Relaxed structures: CrAl2B2

In CrAl2B2, every Cr atom was replaced by Mo or W. Each began in the structure of CrAl2B2, and the atoms and the lattice relaxed within its symmetry.

WAl2B2 (Imm2), held on the lattice of CrAl2B2, relaxed in PBEsol (GPAW):
{"group": "Imm2", "cell": {"a": 3.056, "b": 7.281, "c": 5.134}, "sites": [["Al", "4d", 0, 0.3262, 0.8017], ["B", "4d", 0, 0.3806, 0.2147], ["W", "2a", 0, 0, 0.9672]]}
